Relaxed structures: LaAlO3

The amount of Sr in LaAlO3 was varied, by putting it in place of one La atom in cells of 40 and 20 atoms. In each cell the atoms and the lattice relaxed.

Sr substituting for La in LaAlO3 (R-3c), 12.5% Sr, relaxed in r2SCAN (VASP):
{"group": "R32", "cell": {"a": 10.714, "c": 13.113}, "sites": [["Al", "6c", 0, 0, 0.249], ["Al", "18f", 0.0013, 0.5006, 0.7497], ["La", "3b", 0, 0, 0.5], ["La", "9d", 0, 0.5004, 0], ["La", "9e", 0, 0.5001, 0.5], ["O", "9d", 0, 0.2597, 0], ["O", "9d", 0, 0.7531, 0], ["O", "9e", 0, 0.2419, 0.5], ["O", "9e", 0, 0.7433, 0.5], ["O", "18f", 0.0761, 0.9099, 0.6662], ["O", "18f", 0.0768, 0.1689, 0.1689], ["Sr", "3a", 0, 0, 0]]}

Sr substituting for La in LaAlO3 (R-3c), 12.5% Sr, relaxed in PBEsol (Quantum ESPRESSO):
{"group": "R32", "cell": {"a": 10.716, "c": 13.054}, "sites": [["Al", "6c", 0, 0, 0.2491], ["Al", "18f", 0.0012, 0.5005, 0.7497], ["La", "3b", 0, 0, 0.5], ["La", "9d", 0, 0.5011, 0], ["La", "9e", 0, 0.5001, 0.5], ["O", "9d", 0, 0.2672, 0], ["O", "9d", 0, 0.7605, 0], ["O", "9e", 0, 0.2339, 0.5], ["O", "9e", 0, 0.735, 0.5], ["O", "18f", 0.0682, 0.902, 0.6662], ["O", "18f", 0.0686, 0.169, 0.169], ["Sr", "3a", 0, 0, 0]]}

Sr substituting for La in LaAlO3 (R-3c), 25% Sr, relaxed in r2SCAN (VASP):
{"group": "R32", "cell": {"a": 5.356, "c": 26.251}, "sites": [["Al", "6c", 0, 0, 0.1248], ["Al", "6c", 0, 0, 0.3748], ["La", "3b", 0, 0, 0.5], ["La", "6c", 0, 0, 0.2516], ["O", "9d", 0, 0.4998, 0], ["O", "9e", 0, 0.4996, 0.5], ["O", "18f", 0.0035, 0.5021, 0.249], ["Sr", "3a", 0, 0, 0]]}

Sr substituting for La in LaAlO3 (R-3c), 25% Sr, relaxed in PBEsol (Quantum ESPRESSO):
{"group": "R32", "cell": {"a": 5.344, "c": 26.198}, "sites": [["Al", "6c", 0, 0, 0.1248], ["Al", "6c", 0, 0, 0.3748], ["La", "3b", 0, 0, 0.5], ["La", "6c", 0, 0, 0.2516], ["O", "9d", 0, 0.5001, 0], ["O", "9e", 0, 0.5002, 0.5], ["O", "18f", 0.0036, 0.5016, 0.2489], ["Sr", "3a", 0, 0, 0]]}
